Crystal record: Cd2I3Cl (R-3m)

This crystal was built from CdCl2 (R-3m) by replacing 75% of the Cl by I in an ordered pattern.

How was it computed?
We optimised the atoms and lattice with plane-wave PBE+D3(BJ) in VASP, keeping the symmetry. We then ran the hybrid HSE06@PBE (GPAW) and r2SCAN+D3(BJ) (VASP) on the result. For comparison we relaxed it with the machine-learned potential PET-OMAD-S+D3(BJ).

Computing times, on virtual CPUs of a shared server
Method | k-points | One run
PBE+D3(BJ) (VASP) | 4×4×4 | not given
r2SCAN+D3(BJ) (VASP) | 4×4×4 | not given
HSE06@PBE (GPAW) | 2×2×2 | 65 s on 4 CPUs
PET-OMAD-S+D3(BJ) | n/a | under 1 s on 1 CPU
One run is the wall time to compute the 12-atom cell from scratch, at fixed geometry with those k-points, plus any analysis of its bands, orbitals and charges, which differs between methods.

Spin-orbit coupling is left out of the properties listed below, though the crystal holds I. The formation energy's elemental references include the I2 molecule.

What does the calculation predict?
Property | Method and value
Band gap (eV) | PBE+D3(BJ) gives 1.90, HSE06@PBE gives 2.72, r2SCAN+D3(BJ) gives 2.31
Formation energy (eV/atom) | PBE+D3(BJ) gives −0.928, PET-OMAD-S+D3(BJ) gives −0.939
Volume per atom (Å³) | PBE+D3(BJ) gives 33.54, PET-OMAD-S+D3(BJ) gives 30.68
Mean static permittivity | PBE+D3(BJ) gives 9.6
Bulk modulus (GPa) | PBE+D3(BJ) gives 17, PET-OMAD-S+D3(BJ) gives 22
Harmonic-mean electron mass (m_e) | PBE+D3(BJ) gives 0.451, r2SCAN+D3(BJ) gives 0.444

In PBE+D3(BJ) the gap is direct; the valence edge is mainly I p; the conduction edge is mainly Cd s and I p.

What is known of its stability?
At 0 K, PBE+D3(BJ) finds no imaginary vibration at the zone centre.

Where are the atoms?
Trigonal, R-3m (No. 166, hexagonal axes), with a = 8.291 Å, c = 20.285 Å
I 18h (0.1671, 0.3343, 0.0797)
Cl 6c (0, 0, 0.2335)
Cd 9d (0, 1/2, 1/2), 3b (0, 0, 1/2)